Crystal record: Nd2NiRuO6 (P21/c)

The starting structure is Materials Project mp-1209990.

Method
VASP relaxed the atoms and the lattice in PBE+U, with PBE PAW potentials (O, Ni_pv, Ru_pv, Nd_3), a 520 eV cutoff, Gaussian smearing of 0.05 eV, U = 6.2 eV on Ni d and 5×4×5 k-points along the computed cell's own vectors. r2SCAN was run once at that geometry, with no U, from the same starting spins. The spins are collinear and spin–orbit coupling is left out, so no moment has an orbital part. An atom's moment is the part within a sphere round it, so the atoms' moments needn't add up to the cell's. In a test, such moments on V to Ni lay typically 0.2 to 0.4 μB from measured ordered moments. In a test, a search of spin orders like the one below ended with antiparallel spins for three in four known antiferromagnets, and with parallel ones for seven in eight ferromagnets.

Computing times, on virtual CPUs of a shared Intel Xeon server
Method | k-points | Work | Runs | Total CPU time
PBE+U (VASP) | 5×4×5 | 1 cell of 20 atoms, relaxed | 9 | 11 h
r2SCAN (VASP) | 5×4×5 | 1 cell of 20 atoms, fixed geometry | 1 | 2.1 h
A total includes any relaxation, mostly from another method's geometry, and further runs for band edges, spin states, other properties or references, whose cells and meshes can differ.

The 4f electrons of Nd are frozen in the core, as in Nd³⁺, so no computed moment includes theirs. By Hund's rules the free ion has 3.27 μB, from spin and orbit together, and a crystal's field can lower that. In a metal, r2SCAN tends to overstate moments. The PBE+U formation energy is against the pure elements, each relaxed by the same method but with no U on Ni. It includes the fitted corrections of Wang et al. (2021) that the Materials Project uses: −0.687 eV for each O and −2.541 eV for each Ni. In a test on known compounds, such values lay typically 0.05 eV per atom from measured enthalpies, and over 0.18 in one case of ten. It doesn't show whether the crystal is stable against other compounds.

Structure
The crystal is monoclinic (P21/c). Its 20-atom cell in extended XYZ format, in Å:
20
Lattice="5.4488 0 0.0064 0 5.8055 0 -5.4074 0 7.7535" pbc="T T T"
O 0.562 0.163 1.903
O -0.52 5.643 5.857
O 2.184 3.066 1.98
O -2.142 2.74 5.779
O 4.417 4.085 0.419
O -4.375 1.72 7.341
O -1.672 1.182 3.464
O 1.713 4.623 4.296
O 3.803 1.132 0.383
O -3.762 4.674 7.376
O -1.058 4.035 3.5
O 1.1 1.771 4.26
Ni 0.021 0 3.88
Ni 2.724 2.903 0.003
Ru 0 0 0
Ru -2.704 2.903 3.877
Nd -0.103 2.493 1.939
Nd 0.144 3.312 5.821
Nd 2.848 5.396 1.944
Nd -2.807 0.41 5.816

Spin moments in μB, without the 4f electrons of Nd, in the same order of atoms:
PBE+U: −0.07 −0.07 −0.07 −0.07 −0.03 −0.03 −0.03 −0.03 −0.04 −0.04 −0.04 −0.04 1.75 1.75 −1.34 −1.34 −0.01 −0.01 −0.01 −0.01
r2SCAN: −0.05 −0.05 −0.05 −0.05 0.01 0.01 0.01 0.01 −0.02 −0.02 −0.02 −0.02 1.60 1.60 −1.40 −1.40 −0.01 −0.01 −0.01 −0.01

Results
Property | Method and value
Net spin moment of the 20-atom cell, without the 4f electrons of Nd | PBE+U gives 0.00 μB, r2SCAN gives 0.00 μB
Formation energy | PBE+U gives −2.611 eV/atom
Volume | PBE+U gives 12.27 Å³ per atom

In PBE+U the state given has antiparallel spins that cancel, and no gap or one of under 0.1 eV. Its spins started with sizes of 3 μB on Ni and 2 μB on Ru. The crystal was first relaxed from a start with parallel spins, and two other patterns of signs were then tried at that geometry. The lower lay 19 meV per atom of Ni or Ru below the first state, so it was relaxed in its turn and is the one given. The first had parallel spins, with a net moment of 8.00 μB for this cell. An order that wasn't tried may lie lower. The relaxation kept the symmetry of the atoms and their starting spins. Any distortions of under 0.02 Å were then averaged out.